Relaxed structures: Mo2Si

In Mo2Si, a fraction x of the Si atoms was replaced by Ge. Every composition used one cell of 12 atoms with 4 of these sites, and the atoms and the lattice relaxed.

Mo2Si (I4/mcm), relaxed in r2SCAN-L (VASP):
{"group": "I4/mcm", "cell": {"a": 5.95, "c": 4.926}, "sites": [["Mo", "8h", 0.157, 0.343, 0], ["Si", "4a", 0, 0, 0.25]]}

Mo2Si (I4/mcm), relaxed in SCAN (GPAW):
{"group": "I4/mcm", "cell": {"a": 5.909, "c": 4.934}, "sites": [["Mo", "8h", 0.1578, 0.3422, 0], ["Si", "4a", 0, 0, 0.25]]}

Mo2Si (I4/mcm), relaxed in HISS (our DFT code):
{"group": "I4/mcm", "cell": {"a": 5.878, "c": 4.884}, "sites": [["Mo", "8h", 0.158, 0.342, 0], ["Si", "4a", 0, 0, 0.25]]}

Mo8Si3Ge (P422), relaxed in PBEsol (our DFT code):
{"group": "P422", "cell": {"a": 5.933, "c": 4.92}, "sites": [["Ge", "1b", 0, 0, 0.5], ["Mo", "8p", 0.1574, 0.3473, 0.7528], ["Si", "1a", 0, 0, 0], ["Si", "1c", 0.5, 0.5, 0], ["Si", "1d", 0.5, 0.5, 0.5]]}

Mo8Si3Ge (P422), relaxed in r2SCAN-L (VASP):
{"group": "P422", "cell": {"a": 5.975, "c": 4.96}, "sites": [["Ge", "1b", 0, 0, 0.5], ["Mo", "8p", 0.158, 0.3472, 0.7531], ["Si", "1a", 0, 0, 0], ["Si", "1c", 0.5, 0.5, 0], ["Si", "1d", 0.5, 0.5, 0.5]]}

Mo8Si3Ge (P422), relaxed in HSE06 (our DFT code):
{"group": "P422", "cell": {"a": 5.925, "c": 4.932}, "sites": [["Ge", "1b", 0, 0, 0.5], ["Mo", "8p", 0.1587, 0.3464, 0.7529], ["Si", "1a", 0, 0, 0], ["Si", "1c", 0.5, 0.5, 0], ["Si", "1d", 0.5, 0.5, 0.5]]}

Mo4SiGe (I422), relaxed in r2SCAN (our DFT code):
{"group": "I422", "cell": {"a": 5.981, "c": 4.981}, "sites": [["Ge", "2a", 0, 0, 0], ["Mo", "8j", 0.1534, 0.3466, 0.75], ["Si", "2b", 0, 0, 0.5]]}

Mo4SiGe (I422), relaxed in PBEsol (our DFT code):
{"group": "I422", "cell": {"a": 5.956, "c": 4.951}, "sites": [["Ge", "2a", 0, 0, 0], ["Mo", "8j", 0.153, 0.347, 0.75], ["Si", "2b", 0, 0, 0.5]]}

Mo4SiGe (I422), relaxed in LDA (GPAW):
{"group": "I422", "cell": {"a": 5.913, "c": 4.927}, "sites": [["Ge", "2a", 0, 0, 0], ["Mo", "8j", 0.1526, 0.3474, 0.75], ["Si", "2b", 0, 0, 0.5]]}

Mo4SiGe (I422), relaxed in r2SCAN-L (VASP):
{"group": "I422", "cell": {"a": 6.001, "c": 4.996}, "sites": [["Ge", "2a", 0, 0, 0], ["Mo", "8j", 0.1527, 0.3473, 0.75], ["Si", "2b", 0, 0, 0.5]]}

Mo4SiGe (I422), relaxed in SCAN (GPAW):
{"group": "I422", "cell": {"a": 5.955, "c": 4.991}, "sites": [["Ge", "2a", 0, 0, 0], ["Mo", "8j", 0.1539, 0.3461, 0.75], ["Si", "2b", 0, 0, 0.5]]}

Mo4SiGe (I422), relaxed in HSE06 (our DFT code):
{"group": "I422", "cell": {"a": 5.95, "c": 4.967}, "sites": [["Ge", "2a", 0, 0, 0], ["Mo", "8j", 0.153, 0.347, 0.75], ["Si", "2b", 0, 0, 0.5]]}

Mo4SiGe (I422), relaxed in HISS (our DFT code):
{"group": "I422", "cell": {"a": 5.924, "c": 4.952}, "sites": [["Ge", "2a", 0, 0, 0], ["Mo", "8j", 0.1531, 0.3469, 0.75], ["Si", "2b", 0, 0, 0.5]]}

Mo8SiGe3 (P422), relaxed in PBEsol (our DFT code):
{"group": "P422", "cell": {"a": 5.978, "c": 4.984}, "sites": [["Ge", "1b", 0, 0, 0.5], ["Ge", "1c", 0.5, 0.5, 0], ["Ge", "1d", 0.5, 0.5, 0.5], ["Mo", "8p", 0.1489, 0.3466, 0.7536], ["Si", "1a", 0, 0, 0]]}

Mo8SiGe3 (P422), relaxed in r2SCAN-L (VASP):
{"group": "P422", "cell": {"a": 6.026, "c": 5.035}, "sites": [["Ge", "1b", 0, 0, 0.5], ["Ge", "1c", 0.5, 0.5, 0], ["Ge", "1d", 0.5, 0.5, 0.5], ["Mo", "8p", 0.148, 0.3468, 0.7541], ["Si", "1a", 0, 0, 0]]}

Mo8SiGe3 (P422), relaxed in HSE06 (our DFT code):
{"group": "P422", "cell": {"a": 5.976, "c": 4.998}, "sites": [["Ge", "1b", 0, 0, 0.5], ["Ge", "1c", 0.5, 0.5, 0], ["Ge", "1d", 0.5, 0.5, 0.5], ["Mo", "8p", 0.1481, 0.3472, 0.7538], ["Si", "1a", 0, 0, 0]]}

Mo2Ge (I4/mcm), relaxed in r2SCAN (our DFT code):
{"group": "I4/mcm", "cell": {"a": 6.028, "c": 5.053}, "sites": [["Ge", "4a", 0, 0, 0.25], ["Mo", "8h", 0.1488, 0.3512, 0]]}

Mo2Ge (I4/mcm), relaxed in PBEsol (our DFT code):
{"group": "I4/mcm", "cell": {"a": 5.999, "c": 5.018}, "sites": [["Ge", "4a", 0, 0, 0.25], ["Mo", "8h", 0.1492, 0.3508, 0]]}

Mo2Ge (I4/mcm), relaxed in r2SCAN-L (VASP):
{"group": "I4/mcm", "cell": {"a": 6.053, "c": 5.072}, "sites": [["Ge", "4a", 0, 0, 0.25], ["Mo", "8h", 0.1479, 0.3521, 0]]}

Mo2Ge (I4/mcm), relaxed in HSE06 (our DFT code):
{"group": "I4/mcm", "cell": {"a": 6.003, "c": 5.029}, "sites": [["Ge", "4a", 0, 0, 0.25], ["Mo", "8h", 0.1477, 0.3523, 0]]}
